Relaxed structures: TiV2N

In TiV2N, every Ti atom was replaced by Zr, Mo or Hf. Each began in the structure of TiV2N, and the atoms and the lattice relaxed within its symmetry.

HfV2N (P4/nmm), relaxed in r2SCAN:
{"group": "P4/nmm", "origin": 2, "cell": {"a": 3.171, "c": 10.133}, "sites": [["Hf", "2c", 0.25, 0.25, 0.8834], ["N", "2c", 0.25, 0.25, 0.1048], ["V", "2c", 0.25, 0.25, 0.3076], ["V", "2c", 0.25, 0.25, 0.576]]}

HfV2N (P4/nmm), relaxed in HSE06:
{"group": "P4/nmm", "origin": 2, "cell": {"a": 3.175, "c": 10.036}, "sites": [["Hf", "2c", 0.25, 0.25, 0.8847], ["N", "2c", 0.25, 0.25, 0.1075], ["V", "2c", 0.25, 0.25, 0.3082], ["V", "2c", 0.25, 0.25, 0.5763]]}

HfV2N (P4/nmm), held on the lattice of TiV2N, relaxed in r2SCAN:
{"group": "P4/nmm", "origin": 2, "cell": {"a": 3.022, "c": 10.182}, "sites": [["Hf", "2c", 0.25, 0.25, 0.8805], ["N", "2c", 0.25, 0.25, 0.1014], ["V", "2c", 0.25, 0.25, 0.3075], ["V", "2c", 0.25, 0.25, 0.5745]]}

HfV2N (P4/nmm), held on the lattice of TiV2N, relaxed in PBEsol:
{"group": "P4/nmm", "origin": 2, "cell": {"a": 2.996, "c": 10.144}, "sites": [["Hf", "2c", 0.25, 0.25, 0.884], ["N", "2c", 0.25, 0.25, 0.1036], ["V", "2c", 0.25, 0.25, 0.3063], ["V", "2c", 0.25, 0.25, 0.574]]}

HfV2N (P4/nmm), held on the lattice of TiV2N, relaxed in HSE06:
{"group": "P4/nmm", "origin": 2, "cell": {"a": 3.015, "c": 10.054}, "sites": [["Hf", "2c", 0.25, 0.25, 0.8808], ["N", "2c", 0.25, 0.25, 0.1035], ["V", "2c", 0.25, 0.25, 0.3093], ["V", "2c", 0.25, 0.25, 0.5757]]}
